Crystal record: Pd4V2Si3 (Amm2)

Pd4V2Si3 was derived from Pd4Ge2Si3 (Amm2; itself made from Pd2Si by substitution) by replacing Ge by V.

Method
VASP relaxed the cell in r2SCAN, with PBE PAW potentials (Si, V_sv, Pd), a 500 eV cutoff, Gaussian smearing of 0.1 eV. A copy was also relaxed with PBE (GPAW).

Computing times, on virtual CPUs of a shared server
Method | k-points | One run
r2SCAN (VASP) | 11×5×5 | not given
PBE (GPAW) | 11×5×5 | 2.3 min on 8 CPUs
r2SCAN+rVV10 (VASP) | 11×5×5 | not given
One run is the wall time to compute the 9-atom cell from scratch, at fixed geometry with those k-points, plus any analysis of its bands, orbitals and charges, which differs between methods.

A machine-learned potential finds that this structure, once disturbed, distorts and gains at least 10 meV per atom. The density of states is a broadened average over interpolated bands, and can be 20% or more from the value at the Fermi level itself.

Properties
Formation energy (eV/atom): r2SCAN gives −0.421, PBE gives −0.420
Volume per atom (Å³): r2SCAN gives 14.01, PBE gives 14.33
Density of states at E_F (states/eV per atom): r2SCAN gives 0.42, PBE gives 0.53

It has no band gap in r2SCAN, and the states at the Fermi level are mainly V d and Pd d. The machine-learned potential MACE-MPA-0 has no result, as it relaxes the parent to another structure.

Structure
data_Pd4V2Si3
_symmetry_space_group_name_H-M 'Amm2'
_symmetry_Int_Tables_number 38
_cell_length_a 2.966
_cell_length_b 10.854
_cell_length_c 7.834
_cell_angle_alpha 90
_cell_angle_beta 90
_cell_angle_gamma 90
loop_
_atom_site_label
_atom_site_fract_x
_atom_site_fract_y
_atom_site_fract_z
Si1 0 0.1722 0.4882
Si2 0.5 0 0.0476
V1 0 0.3789 0.3601
Pd1 0 0 0.2977
Pd2 0.5 0 0.6056
Pd3 0.5 0.212 0.1762